Computed properties of Mn2Zn5Ga (Pbam)

The starting structure is a calculated one from the Alexandria database (agm005982066).

How was it computed?
We optimised the atoms and lattice with plane-wave r2SCAN in our DFT code, keeping the symmetry. For comparison we relaxed it with the hybrid HSE06 (our DFT code) and PBEsol (our DFT code).

Computing times, on virtual CPUs of a shared AMD EPYC server
Method | k-points | One run
r2SCAN (our DFT code) | 6×3×8 | 1.8 min on 2 CPUs
PBEsol (our DFT code) | 6×3×8 | 1.9 min on 1 CPU
MS0 (VASP) | 6×3×8 | not given
r2SCAN+rVV10 (our DFT code) | 6×3×8 | 60 s on 2 CPUs
HSE06 (our DFT code) | 6×3×8 | 1.9 min on 16 CPUs
PBEsol+DMFT (w2dynamics) | 10×6×4 | not given
One run is the wall time to compute the 16-atom cell from scratch, at fixed geometry with those k-points, plus any analysis of its bands, orbitals and charges, which differs between methods. DMFT's k-points and times are for primitive cells, which can have fewer atoms, and one run covers its bands and all the iterations of its loop.

r2SCAN tends to overstate a metal's moments. The formation energy's elemental references include antiferromagnetic fcc Mn. HSE06 tends to make a metal's bands too wide and its moments too large, so a GGA is often nearer to measurement. Bulk Mn2Zn5Ga was computed with parallel spins. At its relaxed geometry under PBEsol, the lower of two antiparallel starts ends about 55 meV per magnetic atom higher, and no other order was tried. That test may not hold for r2SCAN, which finds much larger moments.

Where are the atoms?
{"space_group": "Pbam (No. 55)", "abc_angstrom": [5.402, 10.802, 3.79], "angles": [90, 90, 90], "sites": [["Mn", "4g", 0.2365, 0.3791, 0], ["Zn", "2b", 0, 0, 0.5], ["Zn", "4g", 0.236, 0.1295, 0], ["Zn", "4h", 0.487, 0.2525, 0.5], ["Ga", "2d", 0, 0.5, 0.5]]}

What does the calculation predict?
Formation energy (eV/atom): r2SCAN gives −0.118, HSE06 gives −0.052, PBEsol gives −0.052
Spin moment per atom (μB): r2SCAN gives 0.76, HSE06 gives 0.92, PBEsol gives 0.63
Volume per atom (Å³): r2SCAN gives 13.82, HSE06 gives 15.10, PBEsol gives 13.14
Bulk modulus (GPa): r2SCAN gives 102, PBEsol gives 112

It has no band gap in r2SCAN, and the states at the Fermi level are mainly Mn d and Zn p. It has none in HSE06 either. The machine-learned potential PET-OMat-S disagrees on the bulk modulus, giving 31 GPa. Dynamical mean-field theory (PBEsol+DMFT in w2dynamics; U = 6 eV and J = 0.76 eV on Mn d) describes the paramagnet at 600 K. Such results depend on U and J. The paramagnet is a bad metal, in which d electrons of Mn scatter too strongly to form quasiparticles, so it has no mass enhancement. It has unscreened d moments of up to 2.5 μB.

What is known of its stability?
At 0 K, PBEsol finds no imaginary vibration at the zone centre.